Relaxed structures: NiMn

Films of NiMn with (110) faces were cut to different thicknesses. Each has the bulk's composition, and bare surfaces. The in-plane lattice was held at the bulk's, and all atoms relaxed.

The (110) surface of NiMn (Pm-3m), 4.1 Å film, spin-polarized, relaxed in PBEsol (VASP):
4
Lattice="2.8705 0 0 0 4.0588 0 0 0 15.0296" pbc="T T F"
Mn 0 2.029 6.43
Ni 1.435 0 6.666
Ni 1.435 2.029 8.364
Mn 0 0 8.599
